Relaxed structures: TiNbRu4Al2

One point defect at a time was put into TiNbRu4Al2: Al vacancy; Ru vacancy (next to 4 Al, 3 Nb and 1 Ti); C interstitial. The perfect cell has 32 atoms. Its lattice was held, and the atoms relaxed.

A neutral Al vacancy in TiNbRu4Al2 (R-3m), 32-atom cell, relaxed in PBE:
{"group": "R3m", "cell": {"a": 8.683, "c": 21.25}, "sites": [["Al", "3a", 0, 0, 0.7484], ["Al", "9b", 0, 0.5, 0.2515], ["Al", "9b", 0.1669, 0.3339, 0.0819], ["Nb", "3a", 0, 0, 0.4994], ["Nb", "9b", 0.1686, 0.3372, 0.8345], ["Ru", "3a", 0, 0, 0.1237], ["Ru", "3a", 0, 0, 0.3741], ["Ru", "3a", 0, 0, 0.6251], ["Ru", "3a", 0, 0, 0.8749], ["Ru", "9b", 0.0002, 0.5001, 0.375], ["Ru", "9b", 0.0006, 0.5003, 0.6252], ["Ru", "9b", 0.1669, 0.3338, 0.2086], ["Ru", "9b", 0.167, 0.334, 0.4581], ["Ti", "3a", 0, 0, 0.9995], ["Ti", "9b", 0.0021, 0.5011, 0.9996]]}

A neutral C interstitial in TiNbRu4Al2 (R-3m), 32-atom cell, relaxed in PBE:
33
Lattice="4.3415 2.5066 -7.0833 0 -5.0132 -7.0833 -4.3415 2.5066 -7.0833" pbc="T T T"
Ru 0.044 -0.008 -18.584
Ti -0.006 2.45 -17.673
Al 0.005 -0.03 -15.943
Ru -2.171 -1.334 -15.092
Ru 2.171 -1.307 -15.048
Ru -0.029 2.447 -15.011
Nb -2.171 1.191 -14.127
Nb 2.171 1.162 -14.102
Nb -0.004 4.963 -14.124
Ru -0.021 -0.043 -13.246
Al -2.171 -1.274 -12.35
Al 2.171 -1.223 -12.381
Al 0.006 2.471 -12.345
Ru -0.044 -2.515 -11.5
Ru 2.171 1.228 -11.46
Ru -2.171 1.247 -11.421
Ti 2.171 -3.457 -10.832
Ti 0.006 -0.057 -10.589
Ti 2.171 3.706 -10.587
Ru -2.171 -1.336 -9.726
Ru 2.171 -1.234 -9.704
C -2.171 2.474 -9.736
Ru -0.077 2.467 -9.716
Al -0.005 -2.536 -8.86
Al 2.171 1.233 -8.869
Al -2.171 0.9 -8.641
Ru 0.029 -0.059 -7.928
Nb 0.004 2.457 -7.04
Ru 0.021 -2.549 -6.163
Ru 2.171 1.218 -6.227
Ru -2.171 1.211 -6.133
Al -0.006 -0.036 -5.262
Ru 0.077 -0.04 -2.633
